Crystal record: TaWMo2 (Pm)

This crystal was derived from TiWMo2 (Pm; itself made from Mo by substitution) by replacing Ti by Ta.

Method
PBE: plane-wave DFT (VASP), gave the structure
MACE-MPA-0: machine-learned potential, relaxed for itself

Computing times, on virtual CPUs of a shared server
Method | k-points | One run
PBE (VASP) | 8×9×8 | 2.4 min on 8 CPUs
r2SCAN (VASP) | 8×9×8 | 2.4 min on 16 CPUs
MACE-MPA-0 | n/a | 1.5 s on 1 CPU
One run is the wall time to compute the 8-atom cell from scratch, at fixed geometry with those k-points, plus any analysis of its bands, orbitals and charges, which differs between methods.

The density of states is a broadened average over interpolated bands, and can be 20% or more from the value at the Fermi level itself.

Structure
The crystal is monoclinic (Pm). Its primitive cell in POSCAR format:
TaWMo2
1.0
5.3241 0 0.0042
0 4.5267 0
-0.9637 0 5.4492
Ta Mo W
2 4 2
Direct
0.9981 0 0.4996
0.752 0.5 0.1271
0.003 0 0.9998
0.7473 0.5 0.6264
0.5043 0 0.7521
0.4929 0 0.2481
0.2441 0.5 0.8716
0.2582 0.5 0.3752

Stability
At 0 K, MACE-MPA-0 finds no imaginary vibration in a supercell of 64 atoms.

Properties
Property | Method and value
Formation energy (eV/atom) | PBE gives −0.119, MACE-MPA-0 gives −0.120
Volume per atom (Å³) | PBE gives 16.42, MACE-MPA-0 gives 16.34
Bulk modulus (GPa) | MACE-MPA-0 gives 324
Density of states at E_F (states/eV per atom) | PBE gives 0.42

It has no band gap in PBE.